Relaxed structures: In6GaAs7

In In6GaAs7, every As atom was replaced by P or Sb. Each began in the structure of In6GaAs7, and the atoms and the lattice relaxed within its symmetry.

In6GaAs7 (R3m), relaxed in r2SCAN:
{"group": "R3m", "cell": {"a": 4.278, "c": 73.396}, "sites": [["As", "3a", 0, 0, 0.1451], ["As", "3a", 0, 0, 0.2849], ["As", "3a", 0, 0, 0.4299], ["As", "3a", 0, 0, 0.57], ["As", "3a", 0, 0, 0.7149], ["As", "3a", 0, 0, 0.8551], ["As", "3a", 0, 0, 0.9999], ["Ga", "3a", 0, 0, 0.8216], ["In", "3a", 0, 0, 0.1089], ["In", "3a", 0, 0, 0.249], ["In", "3a", 0, 0, 0.3939], ["In", "3a", 0, 0, 0.534], ["In", "3a", 0, 0, 0.6789], ["In", "3a", 0, 0, 0.964]]}

In6GaAs7 (R3m), relaxed in r2SCAN50:
{"group": "R3m", "cell": {"a": 4.219, "c": 72.581}, "sites": [["As", "3a", 0, 0, 0.0001], ["As", "3a", 0, 0, 0.1449], ["As", "3a", 0, 0, 0.2851], ["As", "3a", 0, 0, 0.43], ["As", "3a", 0, 0, 0.5702], ["As", "3a", 0, 0, 0.715], ["As", "3a", 0, 0, 0.8551], ["Ga", "3a", 0, 0, 0.1784], ["In", "3a", 0, 0, 0.036], ["In", "3a", 0, 0, 0.3211], ["In", "3a", 0, 0, 0.4659], ["In", "3a", 0, 0, 0.6061], ["In", "3a", 0, 0, 0.751], ["In", "3a", 0, 0, 0.8911]]}

In6GaP7 (R3m), relaxed in r2SCAN:
{"group": "R3m", "cell": {"a": 4.132, "c": 70.957}, "sites": [["Ga", "3a", 0, 0, 0.8216], ["In", "3a", 0, 0, 0.109], ["In", "3a", 0, 0, 0.2489], ["In", "3a", 0, 0, 0.394], ["In", "3a", 0, 0, 0.5339], ["In", "3a", 0, 0, 0.679], ["In", "3a", 0, 0, 0.9639], ["P", "3a", 0, 0, 0.1452], ["P", "3a", 0, 0, 0.2849], ["P", "3a", 0, 0, 0.43], ["P", "3a", 0, 0, 0.5698], ["P", "3a", 0, 0, 0.7149], ["P", "3a", 0, 0, 0.8549], ["P", "3a", 0, 0, 0.9999]]}

In6GaP7 (R3m), relaxed in r2SCAN50:
{"group": "R3m", "cell": {"a": 4.088, "c": 70.282}, "sites": [["Ga", "3a", 0, 0, 0.1784], ["In", "3a", 0, 0, 0.036], ["In", "3a", 0, 0, 0.321], ["In", "3a", 0, 0, 0.466], ["In", "3a", 0, 0, 0.6061], ["In", "3a", 0, 0, 0.751], ["In", "3a", 0, 0, 0.891], ["P", "3a", 0, 0, 0.0001], ["P", "3a", 0, 0, 0.145], ["P", "3a", 0, 0, 0.2851], ["P", "3a", 0, 0, 0.4301], ["P", "3a", 0, 0, 0.5701], ["P", "3a", 0, 0, 0.7151], ["P", "3a", 0, 0, 0.8549]]}

In6GaSb7 (R3m), relaxed in r2SCAN:
{"group": "R3m", "cell": {"a": 4.596, "c": 78.834}, "sites": [["Ga", "3a", 0, 0, 0.8214], ["In", "3a", 0, 0, 0.1088], ["In", "3a", 0, 0, 0.2491], ["In", "3a", 0, 0, 0.3938], ["In", "3a", 0, 0, 0.5342], ["In", "3a", 0, 0, 0.6789], ["In", "3a", 0, 0, 0.964], ["Sb", "3a", 0, 0, 0.1448], ["Sb", "3a", 0, 0, 0.285], ["Sb", "3a", 0, 0, 0.4298], ["Sb", "3a", 0, 0, 0.5701], ["Sb", "3a", 0, 0, 0.7149], ["Sb", "3a", 0, 0, 0.8552], ["Sb", "3a", 0, 0, 0]]}

In6GaP7 (R3m), held on the lattice of In6GaAs7, relaxed in r2SCAN:
{"group": "R3m", "cell": {"a": 4.278, "c": 73.397}, "sites": [["Ga", "3a", 0, 0, 0.1781], ["In", "3a", 0, 0, 0.0361], ["In", "3a", 0, 0, 0.3211], ["In", "3a", 0, 0, 0.4661], ["In", "3a", 0, 0, 0.6061], ["In", "3a", 0, 0, 0.7511], ["In", "3a", 0, 0, 0.8911], ["P", "3a", 0, 0, 0.0001], ["P", "3a", 0, 0, 0.1449], ["P", "3a", 0, 0, 0.2851], ["P", "3a", 0, 0, 0.43], ["P", "3a", 0, 0, 0.5701], ["P", "3a", 0, 0, 0.7151], ["P", "3a", 0, 0, 0.855]]}
